Relaxed structures: MnCoOS

A uniaxial stress strained MnCoOS along [010]. Positive strain is tensile. Indices refer to the conventional cell of the ordered crystal (Cm). The atoms and the rest of the lattice relaxed, so that the only stress is the imposed one.

MnCoOS (Cm), spin-polarized, relaxed in PBE (VASP):
{"group": "Cm", "cell": {"a": 5.956, "b": 3.292, "c": 5.618, "beta": 96.23}, "sites": [["Co", "2a", 0.3476, 0.5, 0.9625], ["Mn", "2a", 0.0965, 0.5, 0.433], ["O", "2a", 0.3985, 0.5, 0.3091], ["S", "2a", 0.1575, 0, 0.7955]]}

MnCoOS (Cm), -2% uniaxial strain along [010], spin-polarized, relaxed in PBE (VASP):
{"group": "Cm", "cell": {"a": 5.964, "b": 3.227, "c": 5.665, "beta": 95.97}, "sites": [["Co", "2a", 0.3475, 0.5, 0.9641], ["Mn", "2a", 0.0984, 0.5, 0.4321], ["O", "2a", 0.3991, 0.5, 0.3086], ["S", "2a", 0.155, 0, 0.7952]]}

MnCoOS (Cm), -1% uniaxial strain along [010], spin-polarized, relaxed in PBE (VASP):
{"group": "Pm", "cell": {"a": 5.636, "b": 3.26, "c": 5.966, "beta": 96.12}, "sites": [["Co", "1a", 0.0369, 0, 0.1523], ["Co", "1b", 0.0367, 0.5, 0.6524], ["Mn", "1a", 0.567, 0, 0.4024], ["Mn", "1b", 0.568, 0.5, 0.9025], ["O", "1a", 0.691, 0, 0.1014], ["O", "1b", 0.691, 0.5, 0.6012], ["S", "1a", 0.2043, 0, 0.8437], ["S", "1b", 0.205, 0.5, 0.344]]}

MnCoOS (Cm), +1% uniaxial strain along [010], spin-polarized, relaxed in PBE (VASP):
{"group": "Cm", "cell": {"a": 5.955, "b": 3.326, "c": 5.594, "beta": 96.42}, "sites": [["Co", "2a", 0.3478, 0.5, 0.9616], ["Mn", "2a", 0.0959, 0.5, 0.434], ["O", "2a", 0.3976, 0.5, 0.3092], ["S", "2a", 0.1587, 0, 0.7953]]}

MnCoOS (Cm), +2% uniaxial strain along [010], spin-polarized, relaxed in PBE (VASP) (doubtful):
{"group": "Cm", "cell": {"a": 5.942, "b": 3.359, "c": 5.578, "beta": 96.46}, "sites": [["Co", "2a", 0.3484, 0.5, 0.9611], ["Mn", "2a", 0.0945, 0.5, 0.4343], ["O", "2a", 0.3967, 0.5, 0.3094], ["S", "2a", 0.1605, 0, 0.7952]]}

MnCoOS (Cm), +2% uniaxial strain along [010], other dimensions held, spin-polarized, relaxed in PBE (VASP):
{"group": "Cm", "cell": {"a": 5.959, "b": 3.359, "c": 5.615, "beta": 96.27}, "sites": [["Co", "2a", 0.3481, 0.5, 0.9621], ["Mn", "2a", 0.0945, 0.5, 0.4322], ["O", "2a", 0.3972, 0.5, 0.3092], ["S", "2a", 0.1603, 0, 0.7965]]}
